Relaxed structures: HfZr3N4

In HfZr3N4, every Hf atom was replaced by Ti, Cr, Nb or In. Each began in the structure of HfZr3N4, and the atoms and the lattice relaxed within its symmetry.

Zr3CrN4 (Pm-3m), held on the lattice of HfZr3N4, spin-polarized, relaxed in PBEsol (VASP):
{"group": "Pm-3m", "cell": {"a": 4.538}, "sites": [["Cr", "1a", 0, 0, 0], ["N", "1b", 0.5, 0.5, 0.5], ["N", "3d", 0, 0, 0.5], ["Zr", "3c", 0, 0.5, 0.5]]}
